Relaxed structures: Ta3NbN4

One point defect at a time was put into Ta3NbN4: Nb vacancy; Ta vacancy (site 1 of 2); Nb-on-Ta antisite (site 1 of 2). The perfect cell has 32 atoms. Its lattice was held, and the atoms relaxed.

A neutral Nb vacancy in Ta3NbN4 (Cmm2), 32-atom cell, relaxed in PBE:
{"group": "Fmm2", "cell": {"a": 11.578, "b": 11.803, "c": 10.237}, "sites": [["N", "8d", 0.1255, 0, 0.8323], ["N", "8d", 0.1279, 0, 0.3221], ["N", "16e", 0.1222, 0.2486, 0.334], ["N", "16e", 0.1255, 0.1241, 0.0826], ["N", "16e", 0.1276, 0.1319, 0.5893], ["Nb", "4a", 0, 0, 0.9989], ["Nb", "8b", 0.25, 0.25, 0.0026], ["Ta", "8c", 0, 0.1218, 0.2494], ["Ta", "8c", 0, 0.1267, 0.7478], ["Ta", "8c", 0, 0.2474, 0.5038], ["Ta", "8d", 0.2381, 0, 0.4996], ["Ta", "16e", 0.25, 0.1251, 0.7489]]}

A neutral Ta vacancy (site 1 of 2) in Ta3NbN4 (Cmm2), 32-atom cell, relaxed in PBE:
31
Lattice="-5.7889 0 -5.1184 5.7889 0 -5.1184 0 -5.9013 5.1184" pbc="T T T"
N -1.41 -1.477 -6.935
N 1.448 -1.474 -6.812
Ta -0.002 -4.422 -5.095
Ta -0.143 -1.475 -5.132
Ta 2.894 -1.476 -5.133
N 1.451 -2.94 -4.293
N 1.433 -0.014 -4.293
N 4.356 -0.014 -4.293
N -1.423 -3.044 -4.218
Ta 0.001 -5.899 -2.563
Ta -2.894 -2.974 -2.58
Nb -0.003 -2.953 -2.57
Ta 2.894 -2.904 -2.556
Nb 2.894 -0.035 -2.559
N 1.41 -1.477 -1.817
N -4.316 -4.439 -1.681
N -1.473 -4.439 -1.681
N 1.475 -4.41 -1.68
N 4.314 -4.41 -1.68
N -1.448 -1.474 -1.693
Ta -2.894 -4.466 0.036
Ta 0.002 -4.422 0.023
Ta 2.894 -4.4 0.034
Ta 0.143 -1.475 -0.014
N -1.451 -2.94 0.826
N -4.389 -5.808 0.904
N -1.4 -5.808 0.904
N 1.423 -3.044 0.901
Nb -2.894 -5.882 2.539
Nb 0.003 -2.953 2.549
Ta -0.001 -5.899 2.556

A neutral Nb-on-Ta antisite (site 1 of 2) in Ta3NbN4 (Cmm2), 32-atom cell, relaxed in PBE:
32
Lattice="-5.7889 0 -5.1184 5.7889 0 -5.1184 0 -5.9013 5.1184" pbc="T T T"
Ta 0 0 -7.672
N -1.443 -1.476 -6.826
N 1.448 -1.475 -6.815
Ta 0 -4.425 -5.121
Nb -2.894 -1.475 -5.121
Ta -0.005 -1.476 -5.122
Ta 2.894 -1.475 -5.123
N -1.45 -2.96 -4.269
N 1.454 -2.95 -4.276
N 1.441 -0.001 -4.276
N 4.348 -0.001 -4.276
Ta -2.894 -2.954 -2.555
Nb 0 -2.951 -2.56
Ta 2.894 -2.947 -2.555
Ta 0 0 -2.554
Nb 2.894 -0.004 -2.561
N -4.34 -4.427 -1.695
N -1.449 -4.427 -1.695
N 1.449 -4.425 -1.695
N 4.34 -4.425 -1.695
N -1.448 -1.475 -1.697
N 1.443 -1.476 -1.708
Ta -2.894 -4.428 0.001
Ta 0 -4.425 -0.002
Ta 2.894 -4.425 0.001
Ta 0.005 -1.476 -0.003
N -4.353 -5.892 0.85
N -1.436 -5.892 0.85
N 1.45 -2.96 0.849
N -1.454 -2.95 0.842
Nb -2.894 -5.898 2.557
Nb 0 -2.951 2.558
